Crystal record: InGa4AlN3As3 (P3)

InGa4AlN3As3 was modelled from Ga5AlN3As3 (P31m; itself made from GaN by substitution) by replacing 20% of the Ga by In in an ordered pattern.

How was it computed?
The geometry is from r2SCAN (VASP, 520 eV cutoff) under symmetry constraints. Values from PBEsol (VASP) and the machine-learned potential PET-OMAD-S follow a separate relaxation.

Computing times, on virtual CPUs of a shared Intel Xeon server
Method | k-points | One run
r2SCAN (VASP) | 7×7×6 | 2.8 min on 6 CPUs
PBEsol (VASP) | 7×7×6 | 4.2 min on 2 CPUs
HSE06 (VASP) | 6×6×6 | 62 min on 16 CPUs
PET-OMAD-S | n/a | under 1 s on 1 CPU
One run is the wall time to compute the 12-atom cell from scratch, at fixed geometry with those k-points, plus any analysis of its bands, orbitals and charges, which differs between methods. HSE06 (VASP) takes its exact exchange from every second k-point along each axis.

The density of states is a broadened average over interpolated bands, and can be 20% or more from the value at the Fermi level itself.

Where are the atoms?
{"space_group": "P3 (No. 143)", "abc_angstrom": [6.272, 6.272, 6.048], "angles": [90, 90, 120], "sites": [["N", "3d", 0.3243, 0.0328, 0.3713], ["Al", "1a", 0, 0, 0.446], ["In", "1b", 0.3333, 0.6667, 0.4655], ["Ga", "3d", 0.3302, 0.0136, 0.0482], ["Ga", "1c", 0.6667, 0.3333, 0.4569], ["As", "1b", 0.3333, 0.6667, 0.9053], ["As", "1c", 0.6667, 0.3333, 0.8635], ["As", "1a", 0, 0, 0.8543]]}

What is known of its stability?
At 0 K, PET-OMAD-S finds no imaginary vibration at the zone centre. Its r2SCAN energy of mixing from Ga5AlN3As3 and In5AlN3As3 in the P31m structure is −81 meV/atom.

What does the calculation predict?
Method | Formation energy (eV/atom) | Volume per atom (Å³) | Bulk modulus (GPa) | Density of states within 0.4 eV of E_F (states/eV per atom)
r2SCAN | −0.323 | 17.17 | n/a | 0.12
PBEsol | −0.229 | 17.09 | n/a | 0.16
PET-OMAD-S | −0.224 | 17.13 | 96 | n/a

It has no band gap in r2SCAN. It has none in HSE06 either.